Relaxed structures: ZrVTa2Ti2C6

Biaxial strain was applied to ZrVTa2Ti2C6 in the (0001) plane. Positive strain is tensile. The atoms and the rest of the lattice relaxed, so that the only stress is the imposed one.

ZrVTa2Ti2C6 (P3m1), relaxed in PBEsol (VASP):
{"group": "P3m1", "cell": {"a": 3.107, "c": 15.129}, "sites": [["C", "1a", 0, 0, 0.0761], ["C", "1a", 0, 0, 0.5941], ["C", "1b", "1/3", "2/3", 0.2386], ["C", "1b", "1/3", "2/3", 0.7564], ["C", "1c", "2/3", "1/3", 0.426], ["C", "1c", "2/3", "1/3", 0.9077], ["Ta", "1b", "1/3", "2/3", 0.5097], ["Ta", "1b", "1/3", "2/3", 0.9918], ["Ti", "1c", "2/3", "1/3", 0.1597], ["Ti", "1c", "2/3", "1/3", 0.6772], ["V", "1a", 0, 0, 0.8316], ["Zr", "1a", 0, 0, 0.331]]}

ZrVTa2Ti2C6 (P3m1), -1% biaxial strain in the (0001) plane, relaxed in PBEsol (VASP):
{"group": "P3m1", "cell": {"a": 3.076, "c": 15.228}, "sites": [["C", "1a", 0, 0, 0.0763], ["C", "1a", 0, 0, 0.5944], ["C", "1b", "1/3", "2/3", 0.2384], ["C", "1b", "1/3", "2/3", 0.7564], ["C", "1c", "2/3", "1/3", 0.4259], ["C", "1c", "2/3", "1/3", 0.9075], ["Ta", "1b", "1/3", "2/3", 0.5094], ["Ta", "1b", "1/3", "2/3", 0.992], ["Ti", "1c", "2/3", "1/3", 0.1598], ["Ti", "1c", "2/3", "1/3", 0.6769], ["V", "1a", 0, 0, 0.8317], ["Zr", "1a", 0, 0, 0.3311]]}

ZrVTa2Ti2C6 (P3m1), -2% biaxial strain in the (0001) plane, relaxed in PBEsol (VASP):
{"group": "P3m1", "cell": {"a": 3.045, "c": 15.326}, "sites": [["C", "1a", 0, 0, 0.0765], ["C", "1a", 0, 0, 0.5947], ["C", "1b", "1/3", "2/3", 0.2382], ["C", "1b", "1/3", "2/3", 0.7565], ["C", "1c", "2/3", "1/3", 0.4258], ["C", "1c", "2/3", "1/3", 0.9073], ["Ta", "1b", "1/3", "2/3", 0.5093], ["Ta", "1b", "1/3", "2/3", 0.9921], ["Ti", "1c", "2/3", "1/3", 0.1599], ["Ti", "1c", "2/3", "1/3", 0.6767], ["V", "1a", 0, 0, 0.8318], ["Zr", "1a", 0, 0, 0.3312]]}

ZrVTa2Ti2C6 (P3m1), -3% biaxial strain in the (0001) plane, relaxed in PBEsol (VASP):
{"group": "P3m1", "cell": {"a": 3.014, "c": 15.425}, "sites": [["C", "1a", 0, 0, 0.0767], ["C", "1a", 0, 0, 0.5949], ["C", "1b", "1/3", "2/3", 0.238], ["C", "1b", "1/3", "2/3", 0.7566], ["C", "1c", "2/3", "1/3", 0.4258], ["C", "1c", "2/3", "1/3", 0.9071], ["Ta", "1b", "1/3", "2/3", 0.5092], ["Ta", "1b", "1/3", "2/3", 0.9922], ["Ti", "1c", "2/3", "1/3", 0.1599], ["Ti", "1c", "2/3", "1/3", 0.6765], ["V", "1a", 0, 0, 0.8319], ["Zr", "1a", 0, 0, 0.3312]]}

ZrVTa2Ti2C6 (P3m1), -3% biaxial strain in the (0001) plane, other dimensions held, relaxed in PBEsol (VASP):
{"group": "P3m1", "cell": {"a": 3.014, "c": 15.129}, "sites": [["C", "1a", 0, 0, 0.077], ["C", "1a", 0, 0, 0.5953], ["C", "1b", "1/3", "2/3", 0.2379], ["C", "1b", "1/3", "2/3", 0.7565], ["C", "1c", "2/3", "1/3", 0.4256], ["C", "1c", "2/3", "1/3", 0.9068], ["Ta", "1b", "1/3", "2/3", 0.5095], ["Ta", "1b", "1/3", "2/3", 0.9921], ["Ti", "1c", "2/3", "1/3", 0.1597], ["Ti", "1c", "2/3", "1/3", 0.6769], ["V", "1a", 0, 0, 0.8317], ["Zr", "1a", 0, 0, 0.3311]]}
